Relaxed structures from a DFT study of Cl on N's site in Si2ON2 (Cmc21)

They can include metastable forms and reference structures, such as a clean host or a free molecule. Learned potentials proposed many of the starting structures, and made any amorphous part.

A periodic cell (ClN63O32Si64, charge +1, atomic moments summing to 0.5 μB), relaxed in r2SCAN:
160
Lattice="-8.8846 0 9.712 8.8846 0 9.712 -8.8846 11.0019 0" pbc="T T T"
N -6.311 7.529 0.71
Si -7.778 9.232 1.982
Si -2.892 1.954 2.425
Si -1.557 4.672 2.426
Si -5.959 7.351 2.408
O -4.399 7.062 2.687
O -9.002 9.924 2.805
Cl 1.607 0.83 3.03
N -6.477 8.852 3.115
N -1.989 0.714 3.21
N -2.512 3.455 3.183
N -6.923 6.143 3.156
Si -6.039 3.575 4.834
Si -7.318 6.326 4.822
Si -6.083 9.075 4.772
Si -1.665 0.842 4.888
Si -2.907 3.605 4.852
Si -1.588 6.345 4.858
O -4.505 9.426 4.995
Si 1.454 0.876 5.121
O -4.476 3.94 5.076
O -8.887 6.672 5.06
O -0.1 1.208 5.254
N -6.388 2.057 5.589
N -2.578 2.089 5.616
N 2.505 2.094 5.615
N -6.975 4.815 5.578
N -1.965 4.831 5.607
N -6.404 7.579 5.58
N -2.534 7.584 5.596
N -10.865 10.319 5.611
N -6.989 10.317 5.599
Si -7.331 4.683 7.247
Si -6.02 7.423 7.249
Si -6.035 1.911 7.265
Si -2.906 1.935 7.294
Si 2.902 1.936 7.299
Si -1.587 4.681 7.277
Si 1.558 4.668 7.26
Si -11.755 7.419 7.28
Si -2.881 7.429 7.275
Si -7.324 10.149 7.294
Si -10.479 10.177 7.281
Si -1.578 10.17 7.277
O 4.462 1.589 7.526
O -8.891 4.345 7.525
O -0.013 4.338 7.509
O -4.453 7.1 7.513
O -8.901 9.855 7.528
O -4.469 1.595 7.557
N -6.954 0.665 8.029
N -1.962 0.691 8.029
N 1.941 0.684 8.001
N -6.391 3.444 7.984
N -2.518 3.445 8.04
N 2.505 3.441 8.022
N -10.825 6.185 8.036
N -6.956 6.19 8.005
N -1.948 6.193 8.031
N 1.942 6.172 8.007
N -11.393 8.932 8.034
N -6.383 8.928 8.022
N -2.51 8.938 8.036
Si -6.024 3.606 9.635
Si -14.86 9.061 9.648
Si -7.326 0.764 9.707
Si -1.571 0.835 9.696
Si 1.569 0.83 9.687
Si 7.318 0.837 9.721
Si -11.749 3.589 9.709
Si -2.873 3.592 9.712
Si 2.877 3.578 9.699
Si -10.458 6.336 9.706
Si -7.322 6.343 9.677
Si -1.57 6.343 9.703
Si 1.581 6.311 9.68
Si -11.748 9.089 9.707
Si -6.015 9.079 9.697
Si -2.876 9.086 9.708
O 0.001 1.166 9.927
O 4.445 3.912 9.948
O 0.011 6.647 9.923
O -8.887 6.67 9.946
O -13.319 9.447 9.944
O -8.876 1.159 9.985
O -4.457 3.895 9.97
O -4.448 9.409 9.951
N -6.349 2.066 10.392
N 2.505 2.061 10.438
N -6.955 4.823 10.425
N 1.931 4.803 10.441
N -6.39 7.571 10.442
N -15.931 10.2 10.393
N -6.95 10.321 10.438
N -2.487 2.08 10.464
N 6.39 2.081 10.469
N -10.819 4.826 10.466
N -1.955 4.835 10.462
N -11.383 7.579 10.46
N -2.499 7.58 10.466
N -10.819 10.329 10.457
N -1.965 10.334 10.48
Si -5.821 2.164 11.988
Si -2.805 1.925 12.14
Si 2.856 1.915 12.118
Si -7.324 4.718 12.1
Si -1.583 4.688 12.134
Si 1.559 4.651 12.114
Si -11.721 7.423 12.136
Si -6.03 7.43 12.118
Si -2.903 7.419 12.131
Si -10.444 10.168 12.128
Si -7.311 10.17 12.116
Si -1.686 10.199 12.169
O -4.403 1.571 12.393
O 4.428 1.606 12.369
O -8.868 4.3 12.381
O -0.015 4.347 12.37
O -4.469 7.053 12.36
O -8.877 9.828 12.365
N -6.275 3.545 12.847
N -1.915 0.678 12.891
N 1.929 0.677 12.871
N -2.511 3.442 12.893
N 2.475 3.414 12.874
N -10.785 6.19 12.887
N -7 6.218 12.865
N -1.958 6.194 12.888
N -11.382 8.94 12.882
N -6.37 8.942 12.871
N -2.597 8.941 12.893
Si 1.565 0.818 14.548
Si -7.342 6.338 14.548
Si -11.8 9.091 14.546
Si -1.571 0.819 14.572
Si -5.991 3.613 14.557
Si -2.852 3.58 14.575
Si -1.576 6.337 14.558
Si -6.028 9.075 14.553
Si -2.908 9.072 14.578
O -0.003 1.141 14.816
O -4.428 3.891 14.847
O -8.903 6.664 14.841
O -4.468 9.405 14.846
N -2.487 2.069 15.321
N -6.961 4.815 15.289
N -1.936 4.826 15.317
N -6.386 7.553 15.287
N -2.503 7.57 15.319
N -10.869 10.321 15.322
N -6.963 10.309 15.3
Si -2.847 1.923 16.998
Si -1.574 4.678 16.992
Si -6.006 7.402 16.956
Si -7.32 10.156 16.975
O -4.439 7.071 17.221
O -8.892 9.825 17.221
N -2.497 3.437 17.747
N -6.358 8.916 17.697
N -1.923 0.683 17.756

A periodic cell (ClN31O16Si32, charge -1, atomic moments summing to 0.5 μB), relaxed in r2SCAN:
80
Lattice="8.8846 -5.5009 0 -8.8846 -5.5009 0 0 -5.5009 -9.712" pbc="T T T"
Si -2.855 -12.975 -9.703
Si 2.854 -7.393 -9.698
O -4.43 -12.635 -9.48
O 4.509 -12.562 -9.513
O 0.018 -9.873 -9.478
N 2.603 -14.425 -9.061
N -2.445 -14.481 -8.953
N -1.917 -11.731 -8.956
N 2.002 -11.667 -8.994
N 7.002 -11.713 -8.958
N -2.468 -8.965 -8.965
N 2.488 -8.909 -8.963
N -6.901 -11.622 -8.861
Si -6.014 -9.07 -7.352
Si -1.522 -11.845 -7.285
Si 1.661 -11.776 -7.313
Si -2.86 -9.12 -7.294
Si 6.066 -9.126 -7.279
Si 2.901 -9.024 -7.297
Si -1.545 -6.384 -7.274
Cl 0.412 -14.667 -7.129
O -4.427 -9.42 -7.077
O 4.476 -9.352 -7.085
Si 1.603 -6.194 -7.086
O 0.07 -11.945 -7.035
O 0.023 -6.716 -7.049
N 2.654 -12.984 -6.612
N -2.391 -13.127 -6.526
N -1.964 -10.363 -6.522
N 2.022 -10.281 -6.54
N -2.476 -7.626 -6.526
N 2.567 -7.538 -6.508
N -2.036 -4.93 -6.478
Si 1.52 -4.859 -5.027
Si -1.528 -10.212 -4.868
Si 1.628 -10.194 -4.877
Si -6.014 -7.485 -4.918
Si -2.875 -7.499 -4.858
Si 6.092 -7.475 -4.862
Si 2.944 -7.459 -4.839
Si -1.585 -4.776 -4.826
O 0.047 -9.864 -4.644
O -4.444 -7.216 -4.571
O 4.524 -7.145 -4.611
O -0.016 -4.585 -4.485
N -6.463 -9.009 -4.223
N -1.877 -11.729 -4.116
N 1.969 -11.724 -4.143
N -2.461 -8.993 -4.101
N 2.571 -8.979 -4.104
N 6.436 -8.981 -4.093
N -1.992 -6.265 -4.069
N 2.034 -6.238 -4.072
Si -7.272 -6.338 -2.463
Si 2.82 -3.607 -2.52
Si -2.896 -9.131 -2.448
Si 2.929 -9.098 -2.43
Si -1.558 -6.403 -2.419
Si 1.593 -6.354 -2.441
Si 7.341 -6.359 -2.441
Si -2.811 -3.622 -2.423
O -4.483 -9.422 -2.283
O 0.035 -12.125 -2.199
O 4.501 -9.408 -2.164
O 0.021 -6.721 -2.194
N -2.02 -10.389 -1.682
N 2.041 -10.362 -1.694
N -6.397 -7.597 -1.689
N -2.488 -7.64 -1.662
N 2.548 -7.576 -1.701
N 6.467 -7.623 -1.673
N -1.921 -4.885 -1.668
N 1.932 -4.829 -1.699
O 0.033 -9.872 -0.042
Si 2.936 -7.405 -0.042
Si -7.256 -4.672 -0.027
Si -1.549 -4.716 -0.001
Si 1.597 -4.662 -0.024
Si 7.343 -4.71 -0.039
Si -2.812 -1.945 -0.008

A periodic cell (ClN63O32Si64, charge -1, atomic moments summing to 0.5 μB), relaxed in r2SCAN:
160
Lattice="-8.8846 0 9.712 8.8846 0 9.712 -8.8846 11.0019 0" pbc="T T T"
N -6.416 7.614 0.777
Si -2.854 1.909 2.441
Si -6.042 7.475 2.447
Cl 0.408 1.85 2.569
O -4.469 7.125 2.677
O -8.906 9.806 2.688
Si -7.333 10.331 2.654
N -2.06 0.611 3.243
N -2.447 3.419 3.189
N -6.954 6.207 3.181
N -6.368 8.974 3.225
Si 1.512 0.665 4.702
Si -1.601 0.772 4.891
Si -5.998 3.588 4.851
Si -2.845 3.569 4.856
Si -7.312 6.335 4.857
Si -1.568 6.325 4.853
Si -5.979 9.063 4.891
O -4.421 3.906 5.085
O -8.886 6.656 5.12
O -4.404 9.381 5.136
O -0.028 0.961 5.231
N 2.426 2.017 5.487
N -6.362 2.077 5.608
N -2.479 2.065 5.621
N -6.942 4.82 5.598
N -1.931 4.817 5.613
N -6.36 7.545 5.62
N -2.479 7.565 5.622
N -10.882 10.28 5.653
N -6.878 10.285 5.665
Si 2.812 1.9 7.184
Si -5.984 1.939 7.286
Si -2.839 1.925 7.293
Si -7.314 4.686 7.271
Si -1.554 4.675 7.282
Si 1.59 4.685 7.266
Si -11.768 7.419 7.3
Si -6.004 7.426 7.294
Si -2.859 7.419 7.291
Si -10.458 10.154 7.306
Si -7.313 10.167 7.296
Si -1.58 10.178 7.279
O 4.394 1.601 7.439
O -4.412 1.624 7.53
O -8.885 4.354 7.525
O 0.018 4.365 7.519
O -4.431 7.093 7.543
O -8.885 9.816 7.544
N -6.876 0.684 8.042
N 1.92 0.689 8.03
N -2.46 3.431 8.043
N 2.496 3.418 7.994
N -6.355 3.469 8.004
N -10.847 6.169 8.046
N -6.951 6.197 8.032
N -1.933 6.179 8.043
N 1.95 6.193 8.043
N -2.482 8.925 8.042
N -1.934 0.671 8.051
N -11.394 8.922 8.065
N -6.374 8.932 8.054
Si -1.569 0.828 9.721
Si 1.575 0.841 9.703
Si 7.314 0.825 9.68
Si -7.284 0.875 9.715
O -8.881 1.164 9.672
Si -11.74 3.563 9.716
Si -5.975 3.633 9.675
Si -2.845 3.592 9.71
Si 2.874 3.578 9.674
Si -10.468 6.33 9.717
Si -1.557 6.33 9.714
Si 1.586 6.349 9.718
Si -7.321 6.356 9.704
Si -11.781 9.082 9.731
Si -5.998 9.091 9.716
Si -2.849 9.084 9.717
Si -14.944 9.157 9.794
O 4.45 3.888 9.931
O -4.405 3.987 9.92
O -8.896 6.68 9.946
O 0.003 1.148 9.974
O 0.011 6.662 9.957
O -13.346 9.43 9.991
O -4.423 9.408 9.965
N -6.282 2.112 10.373
N -6.931 4.852 10.445
N -2.487 2.081 10.466
N 2.494 2.086 10.456
N 6.407 2.056 10.476
N -10.817 4.812 10.471
N -1.914 4.822 10.473
N 1.969 4.832 10.455
N -11.406 7.564 10.475
N -6.386 7.589 10.469
N -2.482 7.57 10.469
N -10.833 10.319 10.472
N -6.923 10.338 10.464
N -1.921 10.325 10.472
N -15.821 10.428 10.606
Si -2.854 1.928 12.141
Si 2.87 1.947 12.129
Si -6.007 1.973 12.088
Si -10.441 4.693 12.149
Si -7.264 4.738 12.13
Si -1.554 4.672 12.147
Si 1.589 4.693 12.13
Si -11.781 7.428 12.148
Si -2.854 7.415 12.141
Si -5.993 7.457 12.138
Si -10.448 10.176 12.141
Si -7.301 10.196 12.135
Si -1.58 10.158 12.159
O -4.419 1.621 12.372
O 4.442 1.643 12.366
O 0.019 4.35 12.38
O -8.854 4.58 12.416
O -4.428 7.104 12.369
O -8.872 9.855 12.379
N -6.243 3.554 12.831
N -1.921 0.687 12.893
N 1.949 0.704 12.892
N -2.481 3.435 12.902
N 2.508 3.454 12.89
N -10.879 6.184 12.908
N -6.903 6.239 12.905
N -1.932 6.176 12.903
N -11.374 8.934 12.896
N -2.506 8.911 12.907
N -6.368 8.964 12.895
Si -6.014 3.558 14.525
Si -1.553 0.83 14.566
Si 1.588 0.844 14.57
Si -2.871 3.568 14.572
Si -7.298 6.341 14.568
Si -1.573 6.321 14.58
Si -11.726 9.071 14.573
Si -6.029 9.088 14.576
Si -2.891 9.055 14.578
O 0.016 1.172 14.814
O -8.879 6.653 14.799
O -4.458 9.389 14.822
O -4.442 3.852 14.864
N -2.484 2.061 15.317
N -6.923 4.822 15.305
N -1.945 4.81 15.328
N -2.517 7.546 15.336
N -10.799 10.315 15.311
N -6.942 10.335 15.327
N -6.408 7.595 15.354
Si -2.909 1.91 16.976
Si -1.579 4.66 17.001
Si -6.032 7.465 17.031
Si -7.306 10.203 17.008
O -8.886 9.896 17.243
O -4.46 7.125 17.262
N -2.029 0.656 17.742
N -2.5 3.409 17.75
N -6.414 8.966 17.81

A periodic cell (ClN31O16Si32, charge +2), relaxed in HSE06:
80
Lattice="8.8846 -5.5009 0 -8.8846 -5.5009 0 0 -5.5009 -9.712" pbc="T T T"
Si 1.508 -10.092 -9.708
O 4.466 -12.58 -9.457
O -0.051 -9.806 -9.482
O 0.04 -15.414 -9.432
O -4.343 -12.721 -9.447
N -2.399 -14.496 -8.956
N 2.515 -14.35 -9.011
N -6.86 -11.67 -9.032
N -1.889 -11.734 -8.956
N 6.951 -11.742 -8.973
N 2.006 -11.566 -8.959
N -2.546 -8.989 -8.952
N 2.261 -8.699 -8.807
Si 1.472 -7.191 -7.787
Si -5.84 -8.842 -7.416
Si -1.528 -11.895 -7.283
Si 1.603 -11.774 -7.293
Si -2.85 -9.161 -7.274
Si 6.134 -9.166 -7.296
O -0.022 -7.03 -7.268
Si -1.574 -6.454 -7.318
Si 2.995 -9.136 -7.213
O 4.538 -9.527 -7.14
O 0.061 -12.185 -7.048
O -4.454 -9.5 -7.015
Cl -7.412 -10.149 -6.682
N 2.627 -12.962 -6.553
N -2.435 -13.158 -6.53
N -1.936 -10.398 -6.526
N 1.969 -10.295 -6.511
N -2.522 -7.643 -6.523
N 2.553 -7.606 -6.537
N -1.816 -4.92 -6.524
Si -1.561 -10.245 -4.851
Si 6.011 -7.47 -4.869
Si 2.869 -7.377 -4.862
Si 1.575 -10.143 -4.841
Si -2.841 -7.495 -4.838
Si -5.958 -7.365 -4.846
Si -1.615 -4.733 -4.816
O 4.445 -7.064 -4.671
O 0.001 -9.871 -4.62
O -4.395 -7.119 -4.56
Si 1.464 -4.591 -4.567
O -0.087 -4.297 -4.384
N -1.906 -11.765 -4.107
N 1.981 -11.65 -4.105
N -2.495 -9.01 -4.102
N 6.287 -9.008 -4.125
N -6.362 -8.884 -4.092
N 2.482 -8.879 -4.104
N -1.896 -6.263 -4.098
N 1.943 -6.134 -4.079
Si -2.813 -9.151 -2.424
Si 2.869 -9.047 -2.439
Si -1.553 -6.372 -2.417
Si 7.356 -6.407 -2.436
Si -7.287 -6.31 -2.438
Si 1.585 -6.293 -2.389
Si -2.898 -3.628 -2.433
Si 2.953 -3.555 -2.422
O -4.396 -9.451 -2.158
O 4.416 -9.404 -2.152
O -8.832 -6.72 -2.182
O 0.029 -6.612 -2.136
N -1.89 -10.395 -1.682
N 1.936 -10.287 -1.69
N -2.425 -7.648 -1.673
N 6.414 -7.635 -1.679
N -6.277 -7.53 -1.715
N 2.533 -7.519 -1.692
N -1.992 -4.879 -1.674
N 1.96 -4.747 -1.654
Si -5.884 -7.346 -0.087
Si -2.759 -7.501 -0.002
Si 2.902 -7.323 -0.046
Si -1.613 -4.714 -0.01
Si 7.363 -4.746 -0.015
Si -7.286 -4.645 -0.022
Si -2.862 -1.97 -0.017

A periodic cell (ClN31O16Si32, charge +1, net moment 1 μB), relaxed in HSE06:
80
Lattice="8.8846 -5.5009 0 -8.8846 -5.5009 0 0 -5.5009 -9.712" pbc="T T T"
Si -2.818 -12.92 -9.7
Si 7.356 -10.176 -9.689
Si -2.831 -7.431 -9.692
O -4.391 -12.569 -9.469
O 0.056 -9.862 -9.522
O 0.046 -15.363 -9.433
O 4.469 -12.64 -9.447
N 2.572 -14.465 -9.029
N 1.975 -11.709 -9.002
N 2.607 -8.982 -9.006
N 1.876 -6.31 -9.028
N -2.449 -14.428 -8.939
N -1.886 -11.683 -8.947
N 6.944 -11.675 -8.922
N -2.432 -8.934 -8.934
Si 1.138 -7.282 -7.735
Si -5.782 -8.881 -7.433
Si -1.511 -11.85 -7.277
Si 1.611 -11.834 -7.326
Si -2.783 -9.108 -7.268
Si 2.942 -9.144 -7.305
Si 6.056 -9.062 -7.271
Si -1.645 -6.316 -7.238
O 0.062 -12.219 -7.044
O -4.373 -9.495 -7.04
O 4.496 -9.426 -7.027
O -0.084 -6.605 -6.903
Cl -7.269 -10.203 -6.693
N 2.653 -13.003 -6.573
N 1.974 -10.351 -6.561
N 2.426 -7.655 -6.595
N -2.462 -13.064 -6.517
N -1.866 -10.337 -6.516
N 6.943 -10.304 -6.483
N -2.548 -7.581 -6.509
Si 1.601 -10.198 -4.883
Si -5.961 -7.419 -4.86
Si 2.822 -7.443 -4.938
Si 5.977 -7.409 -4.858
Si -1.535 -10.201 -4.834
Si -2.844 -7.452 -4.82
Si -1.636 -4.661 -4.804
O 4.392 -7.067 -4.723
O 0.037 -9.897 -4.605
Si 1.473 -4.645 -4.59
O -4.409 -7.145 -4.538
O -0.073 -4.293 -4.443
N -1.966 -11.693 -4.08
N 1.972 -11.707 -4.126
N -6.346 -8.943 -4.108
N -2.435 -8.948 -4.08
N 2.513 -8.947 -4.129
N 6.315 -8.921 -4.085
N -1.942 -6.189 -4.081
N 1.901 -6.211 -4.123
Si 2.882 -9.114 -2.457
Si -2.801 -9.106 -2.408
Si -7.283 -6.366 -2.447
Si 1.583 -6.369 -2.431
Si 7.343 -6.357 -2.42
Si -1.559 -6.337 -2.411
Si -2.878 -3.582 -2.402
Si 2.957 -3.6 -2.433
O 0.032 -12.212 -2.218
O -4.375 -9.453 -2.191
O 4.442 -9.419 -2.153
O 0.016 -6.653 -2.166
N 1.96 -10.355 -1.69
N -1.879 -10.344 -1.651
N -6.307 -7.594 -1.716
N -2.457 -7.592 -1.657
N 2.527 -7.594 -1.716
N -1.941 -4.828 -1.665
N 1.994 -4.845 -1.721
N 6.409 -7.58 -1.648
Si 2.907 -7.431 -0.067
Si 2.951 -1.942 -0.05
Si -7.292 -4.752 -0.01
Si -1.525 -4.677 -0.004
Si 1.62 -4.692 -0.045

A periodic cell (ClN31O16Si32), relaxed in HSE06:
80
Lattice="8.8846 -5.5009 0 -8.8846 -5.5009 0 0 -5.5009 -9.712" pbc="T T T"
Si -2.928 -12.885 -9.697
Si 1.577 -10.254 -9.691
Si -7.3 -10.24 -9.673
Si 7.315 -10.109 -9.694
Si 2.799 -7.478 -9.666
O 4.419 -12.562 -9.627
O 0.021 -15.334 -9.463
O -4.51 -12.654 -9.462
O 0.014 -9.941 -9.451
N 2.575 -14.486 -8.993
N -2.351 -8.815 -8.974
N -2.482 -14.365 -8.928
N 1.926 -11.775 -8.938
N -6.946 -11.706 -8.853
N -2.049 -11.612 -8.945
N 6.871 -11.591 -8.923
N 2.456 -8.998 -8.921
Si -5.674 -8.916 -7.429
Si 1.497 -11.944 -7.282
Si -1.661 -11.77 -7.281
Si 2.806 -9.152 -7.25
Si 5.961 -9.016 -7.27
Si -2.646 -8.852 -7.3
O -4.198 -8.365 -7.288
Si -1.549 -6.193 -7.265
O -0.095 -12.138 -7.061
O 0.016 -6.432 -7.129
Si 1.605 -6.274 -7.107
O 4.399 -9.378 -7.042
Cl -4.959 -10.803 -6.851
N -2.592 -12.996 -6.51
N 1.958 -10.465 -6.509
N -1.994 -10.241 -6.526
N 6.882 -10.233 -6.496
N -6.582 -7.787 -6.507
N 2.357 -7.694 -6.443
N -2.154 -7.505 -6.385
Si 1.51 -4.869 -4.964
Si -6.065 -7.575 -4.862
Si 1.561 -10.304 -4.842
Si -1.598 -10.13 -4.846
Si 2.804 -7.559 -4.793
Si -2.857 -7.387 -4.837
Si 5.956 -7.391 -4.826
O -4.48 -7.196 -4.75
Si -1.617 -4.632 -4.83
O -0.004 -9.93 -4.624
O -0.024 -4.409 -4.645
O 4.371 -7.195 -4.549
N 1.924 -11.817 -4.087
N -2.034 -11.62 -4.093
N -6.413 -9.103 -4.137
N 2.486 -9.082 -4.067
N -2.476 -8.881 -4.062
N 6.403 -8.87 -4.069
N 1.878 -6.313 -4.069
N -2.066 -6.098 -4.037
Si 2.853 -9.176 -2.399
Si -2.899 -9.048 -2.407
Si -7.337 -6.418 -2.411
Si 1.504 -6.406 -2.413
Si -1.638 -6.289 -2.398
Si 7.281 -6.276 -2.433
Si 2.829 -3.68 -2.44
Si -2.878 -3.531 -2.409
O -0.043 -12.137 -2.208
O -4.465 -9.414 -2.199
O 4.443 -9.389 -2.154
O -0.077 -6.66 -2.166
N -1.948 -10.27 -1.652
N 2.395 -7.675 -1.68
N -2.569 -7.529 -1.653
N 6.377 -7.517 -1.68
N -1.953 -4.769 -1.654
N 1.977 -10.438 -1.629
N -6.476 -7.684 -1.638
N 1.957 -4.928 -1.644
Si 2.858 -7.454 -0.057
Si -1.565 -4.64 0
Si -2.871 -1.845 -0.018

A periodic cell (ClN31O16Si32, charge -1, net moment 1 μB), relaxed in HSE06:
80
Lattice="8.8846 -5.5009 0 -8.8846 -5.5009 0 0 -5.5009 -9.712" pbc="T T T"
Si -2.867 -12.965 -9.697
Si 2.91 -12.894 -9.703
Si -1.578 -10.208 -9.693
Si -7.282 -10.142 -9.676
Si 1.569 -10.146 -9.704
Si 2.836 -7.371 -9.654
O -4.444 -12.624 -9.474
O 4.488 -12.551 -9.498
O -0.012 -9.86 -9.449
N -2.468 -14.476 -8.951
N 2.574 -14.402 -8.973
N 6.974 -11.713 -8.955
N -1.939 -11.722 -8.94
N 1.982 -11.642 -8.947
N -2.527 -8.971 -8.949
N 2.461 -8.89 -8.929
N -6.923 -11.605 -8.801
Cl 0.381 -14.68 -7.259
Si -1.556 -11.832 -7.269
Si 1.615 -11.74 -7.27
Si -2.954 -9.125 -7.278
Si 6.054 -9.131 -7.276
Si 2.892 -9.032 -7.27
Si -1.608 -6.406 -7.271
Si -6.11 -9.006 -7.226
O 4.464 -9.363 -7.077
Si 1.498 -6.3 -7.085
O 0.03 -11.914 -6.995
O -4.521 -9.436 -7.039
O -0.059 -6.827 -7.033
N -2.398 -13.135 -6.521
N 2.601 -12.925 -6.533
N -2.034 -10.358 -6.51
N 1.986 -10.253 -6.497
N -2.57 -7.622 -6.522
N 2.547 -7.549 -6.481
N -2.045 -4.937 -6.48
Si 1.656 -4.786 -5.086
Si -1.586 -10.194 -4.86
Si 6.114 -7.497 -4.853
Si -1.516 -4.776 -4.851
Si 1.572 -10.146 -4.837
Si -2.908 -7.463 -4.841
Si 2.949 -7.451 -4.819
Si -6.031 -7.406 -4.84
O -0.015 -9.832 -4.642
O 4.54 -7.238 -4.606
O 0.07 -4.598 -4.624
O -4.458 -7.12 -4.529
N -1.904 -11.717 -4.106
N 1.944 -11.654 -4.079
N -2.526 -8.976 -4.093
N 6.529 -8.982 -4.082
N -6.469 -8.925 -4.149
N 2.491 -8.929 -4.052
N -1.96 -6.252 -4.077
N 2.134 -6.156 -4.074
Si 2.792 -3.553 -2.464
Si -2.928 -9.107 -2.429
Si 2.922 -9.072 -2.395
Si -1.539 -6.393 -2.421
Si -7.293 -6.287 -2.402
Si 1.625 -6.313 -2.449
Si 7.313 -6.343 -2.429
Si -2.794 -3.623 -2.43
O 0.048 -6.689 -2.251
O 0.009 -12.051 -2.171
O 4.507 -9.382 -2.232
O -4.511 -9.345 -2.217
N -2.085 -10.39 -1.673
N -2.467 -7.626 -1.651
N 2.537 -7.552 -1.66
N 6.469 -7.63 -1.66
N -1.925 -4.887 -1.653
N 1.92 -4.802 -1.663
N 2.08 -10.341 -1.618
N -6.447 -7.563 -1.627
O 0.005 -9.893 -0.123
Si 7.313 -4.71 -0.041
Si -2.841 -1.947 -0.003

A periodic cell (ClN31O16Si32, charge -2), relaxed in HSE06:
80
Lattice="8.8846 -5.5009 0 -8.8846 -5.5009 0 0 -5.5009 -9.712" pbc="T T T"
Si -2.873 -12.957 -9.702
Si 2.893 -12.924 -9.671
Si -1.564 -10.207 -9.696
Si 1.591 -10.16 -9.698
Si -7.291 -10.146 -9.623
Si 2.819 -7.366 -9.626
O -4.448 -12.612 -9.476
O 4.48 -12.583 -9.501
O 0.003 -9.876 -9.457
N -2.481 -14.473 -8.965
N 6.945 -11.701 -8.97
N -2.507 -8.967 -8.954
N 2.559 -14.414 -8.905
N -1.934 -11.719 -8.941
N 1.989 -11.65 -8.925
N 2.476 -8.905 -8.919
N -6.96 -11.63 -8.78
Cl 0.262 -14.656 -7.347
Si -1.545 -11.833 -7.269
Si -2.95 -9.129 -7.283
Si 6.07 -9.142 -7.282
Si 2.901 -9.048 -7.26
Si -1.634 -6.434 -7.289
Si 1.63 -11.755 -7.245
O -4.498 -9.461 -7.053
O 4.479 -9.377 -7.079
Si -6.113 -9.05 -7.104
O -0.13 -6.997 -7.123
O 0.036 -11.898 -6.981
Si 1.401 -6.366 -7.044
N -2.399 -13.136 -6.529
N 2.618 -12.912 -6.499
N -2.017 -10.354 -6.514
N 1.992 -10.259 -6.478
N -2.618 -7.621 -6.526
N 2.538 -7.584 -6.476
N -2.057 -4.966 -6.482
Si 1.685 -4.767 -5.27
Si -1.588 -10.186 -4.862
Si 6.119 -7.505 -4.861
Si -1.472 -4.772 -4.874
Si 1.574 -10.134 -4.821
Si -6.03 -7.393 -4.8
Si -2.913 -7.443 -4.843
Si 2.943 -7.441 -4.822
O 0.104 -4.54 -4.684
O -0.019 -9.824 -4.63
O 4.546 -7.264 -4.617
O -4.447 -7.071 -4.499
N -1.909 -11.715 -4.115
N -2.537 -8.967 -4.1
N 6.547 -8.988 -4.091
N -6.467 -8.885 -4.108
N -1.92 -6.251 -4.091
N 2.172 -6.111 -4.105
N 1.95 -11.626 -4.047
N 2.481 -8.912 -4.031
Si 1.662 -6.287 -2.481
Si 2.784 -3.528 -2.458
Si -2.932 -9.093 -2.432
Si 2.92 -9.067 -2.376
Si -1.512 -6.388 -2.433
Si -7.288 -6.27 -2.373
Si 7.309 -6.335 -2.436
Si -2.786 -3.626 -2.443
O 0.077 -6.666 -2.274
O 0.004 -12.026 -2.175
O 4.514 -9.375 -2.241
O -4.51 -9.301 -2.188
N -2.105 -10.388 -1.684
N -2.447 -7.615 -1.655
N 6.472 -7.63 -1.671
N -1.912 -4.885 -1.659
N 1.943 -4.799 -1.653
N 2.102 -10.336 -1.577
N -6.466 -7.554 -1.593
N 2.534 -7.547 -1.644
O -0.002 -9.909 -0.191
Si 7.308 -4.704 -0.052
Si -2.847 -1.951 -0.014

A periodic cell (ClN31O16Si32, charge -3, net moment 1 μB), relaxed in HSE06:
80
Lattice="8.8846 -5.5009 0 -8.8846 -5.5009 0 0 -5.5009 -9.712" pbc="T T T"
Si -2.871 -12.959 -9.688
Si 2.883 -12.957 -9.67
Si -7.273 -10.179 -9.678
Si -1.562 -10.199 -9.688
Si 1.599 -10.177 -9.681
Si 2.817 -7.389 -9.656
O -4.445 -12.631 -9.467
O 4.471 -12.589 -9.509
O 0.008 -9.883 -9.455
N -2.474 -14.471 -8.953
N 2.56 -14.452 -8.959
N 6.929 -11.688 -8.958
N -7.017 -11.697 -8.917
N -1.938 -11.712 -8.933
N 1.985 -11.673 -8.926
N -2.492 -8.954 -8.947
N 2.497 -8.924 -8.924
Cl 0.246 -14.613 -7.265
Si -1.535 -11.828 -7.26
Si -2.944 -9.118 -7.273
Si 6.08 -9.136 -7.267
Si 2.902 -9.016 -7.254
Si -1.587 -6.417 -7.28
Si 1.655 -11.795 -7.24
O -0.076 -6.93 -7.169
O -4.478 -9.441 -7.054
O 4.486 -9.353 -7.072
Si -6.166 -9.231 -7.118
Si 1.463 -6.196 -7.082
O 0.046 -11.863 -6.982
N -2.406 -13.12 -6.519
N 2.607 -12.984 -6.522
N -2.007 -10.348 -6.507
N 2.023 -10.271 -6.494
N -2.563 -7.617 -6.516
N 2.541 -7.533 -6.503
N -2.065 -4.964 -6.456
Si 1.61 -4.74 -5.183
Si -1.568 -10.187 -4.859
Si 6.089 -7.483 -4.856
Si 1.602 -10.146 -4.841
Si -2.91 -7.452 -4.844
Si -6.039 -7.444 -4.835
Si 2.917 -7.405 -4.844
Si -1.508 -4.756 -4.838
O 0.005 -9.833 -4.636
O 4.524 -7.198 -4.617
O -4.453 -7.115 -4.526
O 0.036 -4.507 -4.507
N -1.903 -11.713 -4.106
N 1.961 -11.646 -4.08
N -2.509 -8.967 -4.088
N 6.472 -8.976 -4.086
N -6.483 -8.885 -4.057
N 2.504 -8.908 -4.064
N -1.958 -6.246 -4.069
N 2.141 -6.118 -4.065
Si 1.648 -6.29 -2.457
Si -2.914 -9.1 -2.424
Si 2.9 -9.056 -2.399
Si -1.527 -6.377 -2.419
Si -7.269 -6.302 -2.407
Si 7.327 -6.34 -2.43
Si -2.813 -3.612 -2.429
Si 2.807 -3.546 -2.443
O 0.021 -12.069 -2.187
O 4.491 -9.365 -2.211
O -4.485 -9.349 -2.181
O 0.057 -6.658 -2.235
N -2.066 -10.384 -1.677
N 6.468 -7.62 -1.663
N 2.065 -10.336 -1.645
N -6.415 -7.563 -1.622
N -2.455 -7.614 -1.645
N 2.522 -7.552 -1.647
N -1.933 -4.872 -1.648
N 1.951 -4.806 -1.633
O 0.007 -9.89 -0.157
Si 7.324 -4.7 -0.035
Si -2.852 -1.941 -0.002
